Trigonal Sn2PtS4Se2 from first principles

The starting structure is that of SnS2 (P-3m1), with 1/3 of the Sn replaced by Pt and 1/3 of the S replaced by Se in one ordered arrangement.

rev-vdW-DF2: plane-wave DFT (VASP), gave the structure
G0W0@PBE: many-body GW (VASP), at the rev-vdW-DF2 geometry
r2SCAN+rVV10: meta-GGA DFT (VASP), at the rev-vdW-DF2 geometry

Computing times, on virtual CPUs of a shared server
Method | k-points | One run
rev-vdW-DF2 (VASP) | 9×9×2 | not given
r2SCAN+rVV10 (VASP) | 9×9×2 | not given
HSE06@PBE (GPAW) | 5×5×1 | 2 min on 2 CPUs
G0W0@PBE (VASP) | 4×4×1 | not given
One run is the wall time to compute the 9-atom cell from scratch, at fixed geometry with those k-points, plus any analysis of its bands, orbitals and charges, which differs between methods.

The G0W0@PBE k-mesh misses a band edge, which was reached by a step of 0.40 eV along the rev-vdW-DF2 bands. Spin-orbit coupling is left out of the properties listed below, though the crystal holds Pt. The formation energy's elemental references include the S8 molecule.

data_Sn2PtS4Se2
_symmetry_space_group_name_H-M 'P-3m1'
_symmetry_Int_Tables_number 164
_cell_length_a 3.704
_cell_length_b 3.704
_cell_length_c 16.855
_cell_angle_alpha 90
_cell_angle_beta 90
_cell_angle_gamma 120
loop_
_atom_site_label
_atom_site_fract_x
_atom_site_fract_y
_atom_site_fract_z
S1 0.3333 0.6667 0.0687
S2 0.6667 0.3333 0.2233
Se1 0.3333 0.6667 0.4092
Sn1 0 0 0.3115
Pt1 0 0 0

Property | Method and value
Band gap (eV) | rev-vdW-DF2 gives 0.30, G0W0@PBE gives 0.77, r2SCAN+rVV10 gives 0.58
Formation energy (eV/atom) | rev-vdW-DF2 gives −0.419
Volume per atom (Å³) | rev-vdW-DF2 gives 22.25
Harmonic-mean electron mass (m_e) | rev-vdW-DF2 gives 0.334, r2SCAN+rVV10 gives 0.351

In rev-vdW-DF2 the gap is indirect; the valence edge is mainly S p; the conduction edge is mainly Sn s and S p. LDA in the program GPAW disagrees on the volume per atom, giving 20.66 Å³.